Relaxed structures: Sr2TiNbO6

A uniaxial stress strained Sr2TiNbO6 along [001]. Positive strain is tensile. The atoms and the rest of the lattice relaxed, so that the only stress is the imposed one.

Sr2TiNbO6 (P4/mmm), -1.6% uniaxial strain along [001], relaxed in PBEsol:
{"group": "P4/mmm", "cell": {"a": 3.972, "c": 7.792}, "sites": [["Nb", "1d", 0.5, 0.5, 0.5], ["O", "2e", 0, 0.5, 0.5], ["O", "2f", 0, 0.5, 0], ["O", "2h", 0.5, 0.5, 0.2475], ["Sr", "2g", 0, 0, 0.2339], ["Ti", "1c", 0.5, 0.5, 0]]}

Sr2TiNbO6 (P4/mmm), -0.8% uniaxial strain along [001], relaxed in PBEsol:
{"group": "P4/mmm", "cell": {"a": 3.966, "c": 7.856}, "sites": [["Nb", "1d", 0.5, 0.5, 0.5], ["O", "2e", 0, 0.5, 0.5], ["O", "2f", 0, 0.5, 0], ["O", "2h", 0.5, 0.5, 0.2477], ["Sr", "2g", 0, 0, 0.2336], ["Ti", "1c", 0.5, 0.5, 0]]}

Sr2TiNbO6 (P4/mmm), +0.8% uniaxial strain along [001], relaxed in PBEsol:
{"group": "P4/mmm", "cell": {"a": 3.953, "c": 7.983}, "sites": [["Nb", "1d", 0.5, 0.5, 0.5], ["O", "2e", 0, 0.5, 0.5], ["O", "2f", 0, 0.5, 0], ["O", "2h", 0.5, 0.5, 0.2482], ["Sr", "2g", 0, 0, 0.2331], ["Ti", "1c", 0.5, 0.5, 0]]}

Sr2TiNbO6 (P4/mmm), +1.6% uniaxial strain along [001], relaxed in PBEsol:
{"group": "P4/mmm", "cell": {"a": 3.947, "c": 8.046}, "sites": [["Nb", "1d", 0.5, 0.5, 0.5], ["O", "2e", 0, 0.5, 0.5], ["O", "2f", 0, 0.5, 0], ["O", "2h", 0.5, 0.5, 0.2485], ["Sr", "2g", 0, 0, 0.2328], ["Ti", "1c", 0.5, 0.5, 0]]}

Sr2TiNbO6 (P4/mmm), +1.6% uniaxial strain along [001], other dimensions held, relaxed in PBEsol:
{"group": "P4/mmm", "cell": {"a": 3.959, "c": 8.046}, "sites": [["Nb", "1d", 0.5, 0.5, 0.5], ["O", "2e", 0, 0.5, 0.5], ["O", "2f", 0, 0.5, 0], ["O", "2h", 0.5, 0.5, 0.2486], ["Sr", "2g", 0, 0, 0.2327], ["Ti", "1c", 0.5, 0.5, 0]]}
